Relaxed structures: NO2

In NO2, every O atom was replaced by S or Se. Each began in the structure of NO2, and the atoms and the lattice relaxed within its symmetry.

NO2 (Im-3), relaxed in LDA (VASP):
{"group": "Im-3", "cell": {"a": 7.358}, "sites": [["N", "12d", 0, 0, 0.3808], ["O", "24g", 0, 0.3186, 0.1497]]}

NS2 (Im-3), unstable to distortion according to a learned potential, relaxed in r2SCAN+D3(BJ) (our DFT code):
{"group": "Im-3", "cell": {"a": 9.062}, "sites": [["N", "12d", 0, 0, 0.3684], ["S", "24g", 0, 0.3265, 0.1655]]}

NS2 (Im-3), unstable to distortion according to a learned potential, relaxed in rVV10 (our DFT code):
{"group": "Im-3", "cell": {"a": 9.086}, "sites": [["N", "12d", 0, 0, 0.3679], ["S", "24g", 0, 0.3233, 0.1666]]}

NS2 (Im-3), unstable to distortion according to a learned potential, relaxed in LDA (VASP):
{"group": "Im-3", "cell": {"a": 8.644}, "sites": [["N", "12d", 0, 0, 0.3649], ["S", "24g", 0, 0.326, 0.174]]}

NSe2 (Im-3), unstable to distortion according to a learned potential, relaxed in rVV10 (our DFT code):
{"group": "Im-3", "cell": {"a": 9.47}, "sites": [["N", "12d", 0, 0, 0.3722], ["Se", "24g", 0, 0.3194, 0.1762]]}

NSe2 (Im-3), unstable to distortion according to a learned potential, relaxed in LDA (VASP):
{"group": "Im-3", "cell": {"a": 8.959}, "sites": [["N", "12d", 0, 0, 0.3732], ["Se", "24g", 0, 0.321, 0.185]]}
